Relaxed structures: InS

A second layer was laid on a sheet of InS, in different stackings. The atoms and the in-plane lattice relaxed, and the threefold axis kept the layers from sliding.

A sheet of InS, relaxed in PBE+D3(BJ) (GPAW):
4
Lattice="3.8595 0 0 -1.9298 3.3424 0 0 0 18.1389" pbc="T T F"
S 0 2.228 6.475
In 1.93 1.114 7.674
In 1.93 1.114 10.464
S 0 2.228 11.664

A sheet of InS, two layers, parallel, S over In, relaxed in PBE+D3(BJ) (GPAW):
8
Lattice="3.8636 0 0 -1.9318 3.346 0 0 0 26.3115" pbc="T T F"
S 0 0 6.538
In 0 2.231 7.735
In 0 2.231 10.524
S 0 0 11.714
S 0 2.231 14.598
In 1.932 1.115 15.787
In 1.932 1.115 18.576
S 0 2.231 19.773

A sheet of InS, two layers, parallel, S over S, relaxed in PBE+D3(BJ) (GPAW):
8
Lattice="3.8566 0 0 -1.9283 3.3399 0 0 0 27.0115" pbc="T T F"
S 0 0 6.51
In 0 2.227 7.711
In 0 2.227 10.5
S 0 0 11.699
S 0 0 15.312
In 0 2.227 16.512
In 0 2.227 19.301
S 0 0 20.501

A sheet of InS, two layers, turned 180°, S over In, relaxed in PBE+D3(BJ) (GPAW):
8
Lattice="3.863 0 0 -1.9315 3.3455 0 0 0 26.3115" pbc="T T F"
S 0 0 6.513
In 0 2.23 7.71
In 0 2.23 10.499
S 0 0 11.689
S 0 2.23 14.623
In 0 0 15.812
In 0 0 18.601
S 0 2.23 19.798

A sheet of InS, two layers, turned 180°, S over S, relaxed in PBE+D3(BJ) (GPAW):
8
Lattice="3.8566 0 0 -1.9283 3.3399 0 0 0 27.0115" pbc="T T F"
S 0 0 6.513
In 0 2.227 7.713
In 0 2.227 10.502
S 0 0 11.702
S 0 0 15.31
In 1.928 1.113 16.509
In 1.928 1.113 19.298
S 0 0 20.499
